Relaxed structures: Au2Al

In Au2Al, one Al atom in 16 was replaced by Zn, Ga or Cd. All runs used one cell of 48 atoms, in which the atoms and the lattice relaxed.

Au2Al (I4/mmm), relaxed in r2SCAN:
{"group": "I4/mmm", "cell": {"a": 3.334, "c": 8.84}, "sites": [["Al", "2a", 0, 0, 0], ["Au", "4e", 0, 0, 0.3441]]}

Au2Al (I4/mmm), relaxed in HSE06:
{"group": "I4/mmm", "cell": {"a": 3.319, "c": 8.922}, "sites": [["Al", "2a", 0, 0, 0], ["Au", "4e", 0, 0, 0.3448]]}

Zn substituting for Al in Au2Al (I4/mmm), 1 in 16, relaxed in r2SCAN:
{"group": "I4/mmm", "cell": {"a": 9.402, "c": 17.789}, "sites": [["Al", "2b", 0, 0, 0.5], ["Al", "4c", 0, 0.5, 0], ["Al", "8h", 0.2485, 0.2485, 0], ["Al", "16n", 0, 0.2495, 0.25], ["Au", "4e", 0, 0, 0.1723], ["Au", "4e", 0, 0, 0.3279], ["Au", "8g", 0, 0.5, 0.1726], ["Au", "16m", 0.2499, 0.2499, 0.1723], ["Au", "16n", 0, 0.2497, 0.4224], ["Au", "16n", 0, 0.2518, 0.078], ["Zn", "2a", 0, 0, 0]]}

Zn substituting for Al in Au2Al (I4/mmm), 1 in 16, relaxed in PBEsol:
{"group": "I4/mmm", "cell": {"a": 9.374, "c": 17.625}, "sites": [["Al", "2b", 0, 0, 0.5], ["Al", "4c", 0, 0.5, 0], ["Al", "8h", 0.2484, 0.2484, 0], ["Al", "16n", 0, 0.2496, 0.25], ["Au", "4e", 0, 0, 0.1721], ["Au", "4e", 0, 0, 0.3284], ["Au", "8g", 0, 0.5, 0.1721], ["Au", "16m", 0.25, 0.25, 0.1719], ["Au", "16n", 0, 0.2498, 0.422], ["Au", "16n", 0, 0.2513, 0.0784], ["Zn", "2a", 0, 0, 0]]}

Zn substituting for Al in Au2Al (I4/mmm), 1 in 16, relaxed in HSE06:
{"group": "I4/mmm", "cell": {"a": 9.37, "c": 17.931}, "sites": [["Al", "2b", 0, 0, 0.5], ["Al", "4c", 0, 0.5, 0], ["Al", "8h", 0.2484, 0.2484, 0], ["Al", "16n", 0, 0.2495, 0.2497], ["Au", "4e", 0, 0, 0.1721], ["Au", "4e", 0, 0, 0.3273], ["Au", "8g", 0, 0.5, 0.173], ["Au", "16m", 0.2498, 0.2498, 0.3274], ["Au", "16n", 0, 0.2495, 0.4226], ["Au", "16n", 0, 0.2526, 0.0779], ["Zn", "2a", 0, 0, 0]]}

Ga substituting for Al in Au2Al (I4/mmm), 1 in 16, relaxed in r2SCAN:
{"group": "I4/mmm", "cell": {"a": 9.447, "c": 17.659}, "sites": [["Al", "2b", 0, 0, 0.5], ["Al", "4c", 0, 0.5, 0], ["Al", "8h", 0.2494, 0.2494, 0.5], ["Al", "16n", 0, 0.2499, 0.25], ["Au", "4e", 0, 0, 0.1722], ["Au", "4e", 0, 0, 0.3281], ["Au", "8g", 0, 0.5, 0.1724], ["Au", "16m", 0.2497, 0.2497, 0.172], ["Au", "16n", 0, 0.2495, 0.4219], ["Au", "16n", 0, 0.2528, 0.0782], ["Ga", "2a", 0, 0, 0]]}

Ga substituting for Al in Au2Al (I4/mmm), 1 in 16, relaxed in PBEsol:
{"group": "I4/mmm", "cell": {"a": 9.42, "c": 17.495}, "sites": [["Al", "2b", 0, 0, 0.5], ["Al", "4c", 0, 0.5, 0], ["Al", "8h", 0.2496, 0.2496, 0.5], ["Al", "16n", 0, 0.2499, 0.2503], ["Au", "4e", 0, 0, 0.1719], ["Au", "4e", 0, 0, 0.3287], ["Au", "8g", 0, 0.5, 0.1719], ["Au", "16m", 0.2495, 0.2495, 0.1715], ["Au", "16n", 0, 0.2497, 0.4215], ["Au", "16n", 0, 0.2524, 0.0787], ["Ga", "2a", 0, 0, 0]]}

Ga substituting for Al in Au2Al (I4/mmm), 1 in 16, relaxed in HSE06:
{"group": "I4/mmm", "cell": {"a": 9.401, "c": 17.831}, "sites": [["Al", "2b", 0, 0, 0.5], ["Al", "4c", 0, 0.5, 0], ["Al", "8h", 0.2494, 0.2494, 0.5], ["Al", "16n", 0, 0.2498, 0.2502], ["Au", "4e", 0, 0, 0.1724], ["Au", "4e", 0, 0, 0.3277], ["Au", "8g", 0, 0.5, 0.1727], ["Au", "16m", 0.2495, 0.2495, 0.1723], ["Au", "16n", 0, 0.2496, 0.4222], ["Au", "16n", 0, 0.2528, 0.0779], ["Ga", "2a", 0, 0, 0]]}

Cd substituting for Al in Au2Al (I4/mmm), 1 in 16, relaxed in r2SCAN:
{"group": "I4/mmm", "cell": {"a": 9.45, "c": 17.764}, "sites": [["Al", "2b", 0, 0, 0.5], ["Al", "4c", 0, 0.5, 0], ["Al", "8h", 0.2493, 0.2493, 0], ["Al", "16n", 0, 0.249, 0.2493], ["Au", "4e", 0, 0, 0.1706], ["Au", "4e", 0, 0, 0.3268], ["Au", "8g", 0, 0.5, 0.1736], ["Au", "16m", 0.2497, 0.2497, 0.3278], ["Au", "16n", 0, 0.2488, 0.4221], ["Au", "16n", 0, 0.2605, 0.0791], ["Cd", "2a", 0, 0, 0]]}

Cd substituting for Al in Au2Al (I4/mmm), 1 in 16, relaxed in PBEsol:
{"group": "I4/mmm", "cell": {"a": 9.417, "c": 17.604}, "sites": [["Al", "2b", 0, 0, 0.5], ["Al", "4c", 0, 0.5, 0], ["Al", "8h", 0.2491, 0.2491, 0], ["Al", "16n", 0, 0.2492, 0.2494], ["Au", "4e", 0, 0, 0.1705], ["Au", "4e", 0, 0, 0.3275], ["Au", "8g", 0, 0.5, 0.1731], ["Au", "16m", 0.2496, 0.2496, 0.3282], ["Au", "16n", 0, 0.2492, 0.4218], ["Au", "16n", 0, 0.2595, 0.0795], ["Cd", "2a", 0, 0, 0]]}

Cd substituting for Al in Au2Al (I4/mmm), 1 in 16, relaxed in HSE06:
{"group": "I4/mmm", "cell": {"a": 9.407, "c": 17.938}, "sites": [["Al", "2b", 0, 0, 0.5], ["Al", "4c", 0, 0.5, 0], ["Al", "8h", 0.2492, 0.2492, 0], ["Al", "16n", 0, 0.2491, 0.249], ["Au", "4e", 0, 0, 0.1705], ["Au", "4e", 0, 0, 0.3261], ["Au", "8g", 0, 0.5, 0.1739], ["Au", "16m", 0.2492, 0.2492, 0.3274], ["Au", "16n", 0, 0.2487, 0.4225], ["Au", "16n", 0, 0.2608, 0.0789], ["Cd", "2a", 0, 0, 0]]}
